Relaxed structures: TaNbSb2

Films of TaNbSb2 were cut with (010) or (100) faces. Each has the bulk's composition, and bare surfaces. Indices refer to the conventional cell of the ordered crystal (Imm2). On the tetragonal axes of the simpler crystal in which Nb and Ta aren't told apart, (010) is of the type {100} and (100) is of the type {100}. The in-plane lattice was held at the bulk's, and all atoms relaxed.

The (100) surface of TaNbSb2 (Imm2), 9.2 Å film, relaxed in PBEsol (VASP):
20
Lattice="3.7113 0 0 0 12.0928 0 0 0 20.3725" pbc="T T F"
Sb 0 4.015 6.276
Sb 1.856 7.258 6.488
Nb 1.856 11.599 6.491
Ta 0 9.466 6.561
Sb 0 0.996 8.149
Ta 1.856 3.15 8.297
Nb 0 5.993 8.253
Sb 1.856 10.016 8.552
Nb 1.856 0.205 10.186
Sb 0 3.982 10.186
Sb 1.856 6.83 10.186
Ta 0 8.87 10.186
Sb 1.856 10.016 11.821
Ta 1.856 3.15 12.075
Nb 0 5.993 12.119
Sb 0 0.996 12.223
Ta 0 9.466 13.811
Sb 1.856 7.258 13.884
Nb 1.856 11.599 13.882
Sb 0 4.015 14.096
